Monoclinic Au10NiPb3O12 from first principles

The starting structure is that of Ag10CuPb3O12 (C2), with Cu replaced by Ni, and Ag replaced by Au.

Method
VASP relaxed the atoms and the lattice in PBE+U, with PBE PAW potentials (O, Ni_pv, Au, Pb_d), a 520 eV cutoff, Gaussian smearing of 0.05 eV, U = 6.2 eV on Ni d and 3×3×4 k-points along the computed cell's own vectors. r2SCAN was run once at that geometry, with no U, from the same starting spins. The spins are collinear and spin–orbit coupling is left out, so no moment has an orbital part. An atom's moment is the part within a sphere round it, so the atoms' moments needn't add up to the cell's. In a test, such moments on V to Ni lay typically 0.2 to 0.4 μB from measured ordered moments.

Computing times, on virtual CPUs of a shared server
Method | k-points | Work | Runs | Total CPU time
PBE+U (VASP) | 3×3×4 | 1 cell of 26 atoms, relaxed | 5 | 4.1 h
r2SCAN (VASP) | 3×3×4 | 1 cell of 26 atoms, fixed geometry | 1 | 90 min
A total includes any relaxation, mostly from another method's geometry, and further runs for band edges, spin states, other properties or references, whose cells and meshes can differ.

In a metal, r2SCAN tends to overstate moments. The PBE+U formation energy is against the pure elements, each relaxed by the same method but with no U on Ni. It includes the fitted corrections of Wang et al. (2021) that the Materials Project uses: −0.687 eV for each O and −2.541 eV for each Ni. In a test on known compounds, such values lay typically 0.05 eV per atom from measured enthalpies, and over 0.18 in one case of ten. It doesn't show whether the crystal is stable against other compounds.

Structure
The crystal is monoclinic, C2 (No. 5), with a = 13.984 Å, b = 10.980 Å, c = 5.777 Å, β = 113.1°. These and the sites are of the conventional cell, and the computed one has 26 atoms.

Element | Site | Position | Spin moment in PBE+U (μB) | Spin moment in r2SCAN (μB)
O | 4c | 0.4087, 0.9504, 0.0886 | 0.03 | 0.06
O | 4c | 0.4011, 0.4543, 0.5983 | 0.00 | 0.00
O | 4c | 0.0988, 0.5641, 0.3741 | 0.02 | 0.03
O | 4c | 0.3983, 0.5508, 0.0940 | 0.00 | 0.00
O | 4c | 0.4041, 0.2489, 0.0193 | 0.02 | 0.04
O | 4c | 0.1008, 0.2548, 0.4733 | 0.00 | 0.00
Ni | 2a | 0, 0.5816, 0 | 1.78 | 1.64
Au | 4c | 0.2490, 0.0084, 0.5053 | 0.00 | 0.00
Au | 4c | 0.2542, 0.9991, 0.0016 | 0.00 | 0.00
Au | 4c | 0.2506, 0.7544, 0.2388 | 0.00 | 0.00
Au | 4c | 0.3927, 0.1905, 0.3484 | 0.00 | 0.01
Au | 4c | 0.1890, 0.2729, 0.1926 | 0.00 | 0.00
Pb | 2b | 0, 0.0909, 1/2 | 0.00 | 0.00
Pb | 2b | 0, 0.4151, 1/2 | 0.00 | 0.00
Pb | 2a | 0, 0.9148, 0 | 0.00 | 0.00

Results
Net spin moment of the 26-atom cell: PBE+U gives 1.99 μB, r2SCAN gives 1.97 μB
Formation energy: PBE+U gives −0.615 eV/atom
Volume: PBE+U gives 15.69 Å³ per atom

In PBE+U the state given has parallel spins, and no gap or one of under 0.1 eV. Its spins started with sizes of 3 μB on Ni. The crystal was relaxed from a start with parallel spins. No other order was tried, so the true one is left open. The relaxation kept the symmetry of the atoms and their starting spins. Any distortions of under 0.02 Å were then averaged out.